Relaxed structures: K3ZnF6

In K3ZnF6, one F atom in 18 (site 1 of 3) was replaced by O or Cl. All runs used one cell of 30 atoms, in which the atoms and the lattice relaxed.

K3ZnF6 (P-1), relaxed in BEEF-vdW (VASP):
{"group": "P-1", "cell": {"a": 6.213, "b": 6.229, "c": 6.425, "alpha": 61.51, "beta": 61.26, "gamma": 60.29}, "sites": [["F", "2i", 0.2322, 0.3297, 0.6642], ["F", "2i", 0.2372, 0.7841, 0.6516], ["F", "2i", 0.3818, 0.7027, 0.1947], ["K", "1a", 0, 0, 0], ["K", "2i", 0.2467, 0.2465, 0.2674], ["Zn", "1h", 0.5, 0.5, 0.5]]}

K3ZnF6 (P-1), relaxed in r2SCAN+D3(BJ)-ATM (our DFT code):
{"group": "P-1", "cell": {"a": 5.953, "b": 5.966, "c": 6.226, "alpha": 62.13, "beta": 61.68, "gamma": 60.2}, "sites": [["F", "2i", 0.2331, 0.7892, 0.6472], ["F", "2i", 0.2343, 0.3257, 0.6638], ["F", "2i", 0.3809, 0.6952, 0.1969], ["K", "1a", 0, 0, 0], ["K", "2i", 0.2499, 0.2463, 0.2681], ["Zn", "1h", 0.5, 0.5, 0.5]]}

K3ZnF6 (P-1), relaxed in MS1 (VASP):
{"group": "P-1", "cell": {"a": 6.075, "b": 6.119, "c": 6.296, "alpha": 61.8, "beta": 61.42, "gamma": 60.38}, "sites": [["F", "2i", 0.2326, 0.3293, 0.6655], ["F", "2i", 0.2353, 0.7877, 0.6451], ["F", "2i", 0.3842, 0.6923, 0.1952], ["K", "1a", 0, 0, 0], ["K", "2i", 0.2448, 0.2503, 0.27], ["Zn", "1h", 0.5, 0.5, 0.5]]}

K3ZnF6 (P-1), relaxed in HSE06 (our DFT code):
{"group": "P-1", "cell": {"a": 5.87, "b": 6.072, "c": 6.292, "alpha": 93.32, "beta": 116.71, "gamma": 117.37}, "sites": [["F", "2i", 0.0777, 0.78, 0.3355], ["F", "2i", 0.1475, 0.365, 0.3602], ["F", "2i", 0.4178, 0.7393, 0.805], ["K", "1a", 0, 0, 0], ["K", "2i", 0.4756, 0.2272, 0.7287], ["Zn", "1g", 0, 0.5, 0.5]]}

O substituting for F (site 1 of 3) in K3ZnF6 (P-1), 1 in 18, relaxed in r2SCAN (our DFT code):
30
Lattice="-2.9559 1.715 5.0806 6.0681 -3.5189 5.3096 8.9963 5.2778 0.0969" pbc="T T T"
K 2.759 1.4 1.319
O 5.104 3.581 1.342
F 10.511 4.199 1.713
F 6.677 5.239 2.94
F 5.055 1.858 3.086
Zn 5.98 3.506 3.136
F 1.634 2.631 3.388
F 7.677 2.764 3.575
F 3.037 -0.179 3.799
K 0.264 0.108 3.851
F 10.929 2.578 3.861
K 6.213 -0.361 4.16
F 4.94 4.082 4.72
K 5.813 6.612 5.102
K 3.292 2.029 5.183
K 9.17 1.665 5.267
F 11.738 1.14 5.875
K 3.08 -1.4 6.397
F 1.297 0.858 6.355
F 7.294 0.744 6.524
F 5.955 -1.704 6.649
F 9.188 3.617 6.683
F 4.56 0.73 6.926
K 6.386 3.362 6.889
Zn 0.166 -0.011 7.678
Zn 6.081 -0.154 7.824
K 8.906 1.627 8.61
F 1.723 -0.713 8.652
F 6.277 1.442 8.924
F 4.934 -0.947 9.213

O substituting for F (site 1 of 3) in K3ZnF6 (P-1), 1 in 18, relaxed in PBEsol (our DFT code):
30
Lattice="-2.9908 1.7316 5.1552 6.0375 -3.5118 5.3141 9.005 5.2946 0.0533" pbc="T T T"
K 2.794 1.357 1.381
O 4.938 3.541 1.476
F 10.48 4.174 1.717
F 6.528 5.342 2.895
Zn 5.958 3.568 3.19
F 5.166 1.852 3.258
F 1.706 2.74 3.364
F 7.755 3.001 3.49
F 3.011 -0.169 3.766
K 0.235 0.163 3.776
F 10.997 2.555 3.921
K 6.257 -0.419 4.17
F 4.935 4.129 4.792
K 5.872 6.676 5.084
K 9.053 1.736 5.193
K 3.294 1.977 5.189
F 11.513 1.009 5.886
K 2.955 -1.422 6.389
F 1.218 0.835 6.356
F 7.186 0.827 6.479
F 5.992 -1.722 6.709
F 9.123 3.588 6.748
K 6.356 3.452 6.95
F 4.452 0.638 6.991
Zn 6.062 -0.113 7.843
Zn 0.124 -0.023 7.755
K 8.863 1.665 8.615
F 1.723 -0.676 8.688
F 6.208 1.547 8.891
F 5.007 -0.92 9.322

O substituting for F (site 1 of 3) in K3ZnF6 (P-1), 1 in 18, relaxed in HSE06 (our DFT code):
30
Lattice="-3.0491 1.7663 5.196 6.1772 -3.5702 5.3641 9.1481 5.2951 0.0698" pbc="T T T"
K 2.789 1.352 1.404
O 5.026 3.65 1.436
F 10.628 4.133 1.784
F 6.667 5.297 2.916
F 5.222 1.864 3.194
Zn 6.063 3.544 3.204
F 1.738 2.734 3.393
F 7.837 2.904 3.487
K 0.245 0.203 3.82
F 3.002 -0.245 3.898
F 11.255 2.439 3.918
K 6.362 -0.438 4.207
F 5.03 4.114 4.792
K 5.973 6.708 5.148
K 9.219 1.732 5.208
K 3.335 1.964 5.229
F 11.777 1.031 5.962
K 3.075 -1.39 6.519
F 7.355 0.813 6.528
F 1.194 0.878 6.529
F 6.061 -1.705 6.808
F 9.315 3.591 6.778
K 6.462 3.403 6.977
F 4.568 0.724 7.083
Zn 0.124 -0.039 7.849
Zn 6.194 -0.117 7.933
K 9.051 1.615 8.666
F 1.77 -0.696 8.786
F 6.409 1.498 8.997
F 5.112 -0.937 9.436
